Relaxed structures: CSi5

In CSi5, one Si atom in 20 (site 2 of 5) was replaced by B, Co or As. All runs used one cell of 24 atoms, in which the atoms and the lattice relaxed.

B substituting for Si (site 2 of 5) in CSi5 (P3m1), 1 in 20, relaxed in PBE (Quantum ESPRESSO):
{"group": "P3m1", "cell": {"a": 7.074, "c": 8.924}, "sites": [["B", "1a", 0, 0, 0.8556], ["C", "1c", "2/3", "1/3", 0.1762], ["C", "3d", 0.1659, 0.3318, 0.1641], ["Si", "1a", 0, 0, 0.0843], ["Si", "1b", "1/3", "2/3", 0.4855], ["Si", "1b", "1/3", "2/3", 0.7473], ["Si", "1c", "2/3", "1/3", 0.3918], ["Si", "3d", 0.0015, 0.5008, 0.1072], ["Si", "3d", 0.1642, 0.3285, 0.3771], ["Si", "3d", 0.2949, 0.1474, 0.7606], ["Si", "3d", 0.3274, 0.1637, 0.4981], ["Si", "3d", 0.504, 0.0079, 0.846]]}

Co substituting for Si (site 2 of 5) in CSi5 (P3m1), 1 in 20, relaxed in PBE (Quantum ESPRESSO):
{"group": "P3m1", "cell": {"a": 6.983, "c": 9.267}, "sites": [["C", "1c", "2/3", "1/3", 0.1691], ["C", "3d", 0.1701, 0.3403, 0.1735], ["Co", "1a", 0, 0, 0.8649], ["Si", "1a", 0, 0, 0.1076], ["Si", "1b", "1/3", "2/3", 0.4986], ["Si", "1b", "1/3", "2/3", 0.7512], ["Si", "1c", "2/3", "1/3", 0.3751], ["Si", "3d", 0.0029, 0.5014, 0.109], ["Si", "3d", 0.168, 0.336, 0.3787], ["Si", "3d", 0.3016, 0.1508, 0.7426], ["Si", "3d", 0.3356, 0.1678, 0.4896], ["Si", "3d", 0.5034, 0.0069, 0.8511]]}

As substituting for Si (site 2 of 5) in CSi5 (P3m1), 1 in 20, relaxed in PBE (Quantum ESPRESSO):
{"group": "P3m1", "cell": {"a": 7.225, "c": 9.015}, "sites": [["As", "1a", 0, 0, 0.8498], ["C", "1c", "2/3", "1/3", 0.1711], ["C", "3d", 0.1656, 0.3311, 0.17], ["Si", "1a", 0, 0, 0.1225], ["Si", "1b", "1/3", "2/3", 0.4837], ["Si", "1b", "1/3", "2/3", 0.7442], ["Si", "1c", "2/3", "1/3", 0.3846], ["Si", "3d", 0.0042, 0.5021, 0.8518], ["Si", "3d", 0.1663, 0.3327, 0.3834], ["Si", "3d", 0.3325, 0.1663, 0.4852], ["Si", "3d", 0.3444, 0.1722, 0.7449], ["Si", "3d", 0.5006, 0.0011, 0.1128]]}
